Crystal record: SrGe2I6 (C2/m)

The starting structure is a calculated one from the Alexandria database (agm005715727).

Method
r2SCAN+rVV10: meta-GGA DFT (VASP), gave the structure
HSE06: hybrid DFT (VASP), at the r2SCAN+rVV10 geometry
rev-vdW-DF2: plane-wave DFT (Quantum ESPRESSO), relaxed for itself
HSE12: hybrid DFT (VASP), at the r2SCAN+rVV10 geometry

Computing times, on virtual CPUs of a shared Intel Xeon server
Method | k-points | One run
r2SCAN+rVV10 (VASP) | 6×3×6 | not given
rev-vdW-DF2 (Quantum ESPRESSO) | 6×3×6 | 2.5 min on 8 CPUs
HSE12 (VASP) | 4×2×4 | not given
HSE06 (VASP) | 4×2×4 | not given
One run is the wall time to compute the 9-atom cell from scratch, at fixed geometry with those k-points, plus any analysis of its bands, orbitals and charges, which differs between methods.

Spin-orbit coupling is left out of the properties listed below, though the crystal holds I. The formation energy's elemental references include the I2 molecule. HSE12 is a refit of the screened hybrid HSE06, with more exact exchange.

Structure
The crystal is monoclinic (C2/m). Its primitive cell in fractional coordinates:
a, b, c = 4.379, 8.838, 9.56 Å; α, β, γ = 101.12°, 103.24°, 90°
Ge 0.3289 0.6585 0.6578
Ge 0.6711 0.3415 0.3422
Sr 0 0 0
I 0.1667 0.5772 0.3333
I 0.8333 0.4228 0.6667
I 0.1788 0.1082 0.3576
I 0.8212 0.8918 0.6424
I 0.4968 0.7299 0.9936
I 0.5032 0.2701 0.0064

Sr has 6 I at 3.23 to 3.28 Å; Ge has 6 I at 2.96 to 3.06 Å.

Properties
Property | Method and value
Band gap (eV) | r2SCAN+rVV10 gives 2.48, HSE06 gives 2.95, rev-vdW-DF2 gives 2.27, HSE12 gives 3.17
Formation energy (eV/atom) | r2SCAN+rVV10 gives −1.092, rev-vdW-DF2 gives −1.084
Volume per atom (Å³) | r2SCAN+rVV10 gives 39.22, rev-vdW-DF2 gives 39.35
Harmonic-mean electron mass (m_e) | r2SCAN+rVV10 gives 0.475

In r2SCAN+rVV10 the gap is indirect; the valence edge is mainly I p and Ge s; the conduction edge is mainly Ge p.

Stability
At 0 K, rev-vdW-DF2 in the program VASP finds no imaginary vibration at the zone centre.